Sn2PbSeTe2 (P3m1)

This crystal was derived from Sn2GeSeTe2 (P3m1; itself made from Sn2GeTe3 by substitution) by replacing Ge by Pb.

How was it computed?
Our DFT code relaxed the cell in PBE, with our DFT code's soft PAW datasets, plane waves to 420 eV, Gaussian smearing of 0.1 eV. That geometry also served for the hybrid HSE06 (our DFT code) and rSCAN (VASP). A copy was also relaxed with the machine-learned potential PET-OMat-S.

Computing times, on virtual CPUs of a shared Intel Xeon (Granite Rapids) server
Method | k-points | One run
PBE (our DFT code) | 10×10×4 | 2.3 min on 1 CPU
rSCAN (VASP) | 10×10×4 | not given
HSE06 (our DFT code) | 6×6×2 | 3 min on 2 CPUs
PET-OMat-S | n/a | under 1 s on 1 CPU
One run is the wall time to compute the 6-atom cell from scratch, at fixed geometry with those k-points, plus any analysis of its bands, orbitals and charges, which differs between methods.

Spin-orbit coupling is left out of the properties listed below, though the crystal holds Pb and Te.

What does the calculation predict?
Property | Method and value
Band gap (eV) | PBE gives 0.22, HSE06 gives 0.47, rSCAN gives 0.36
Formation energy (eV/atom) | PBE gives −0.373, PET-OMat-S gives −0.381
Volume per atom (Å³) | PBE gives 32.08, PET-OMat-S gives 32.16
Bulk modulus (GPa) | PBE gives 31, PET-OMat-S gives 29
Shear modulus (GPa) | PBE gives 11, PET-OMat-S gives 14
Debye temperature from elasticity (K) | PBE gives 135, PET-OMat-S gives 149
Highest TO phonon at Γ (cm⁻¹) | PBE gives 135, PET-OMat-S gives 137

The PBE gap is so narrow that the bands may be crossed or inverted. Local-orbital LDA in the program CP2K disagrees on the Debye temperature from elasticity, giving 209 K.

What is known of its stability?
The polar vibrations of monochalcogenides of Ge, Sn or Pb are sensitive to the pseudopotential, the basis and, with a narrow gap or none, the k-mesh. Under one functional, two programs can differ on them by tens of cm⁻¹, and even on whether the cell is stable, so a difference between methods needn't come from the functional. At 0 K, PBE finds no imaginary vibration at the zone centre.

Where are the atoms?
The crystal is trigonal (P3m1). Its primitive cell in POSCAR format:
Sn2PbSeTe2
1.0
4.4858 0 0
-2.2429 3.8848 0
0 0 11.0438
Pb Se Sn Te
1 1 2 2
Direct
0 0 0.52
0.6667 0.3333 0.6674
0.3333 0.6667 0.827
0.6667 0.3333 0.1684
0.3333 0.6667 0.3284
0 0 0.9888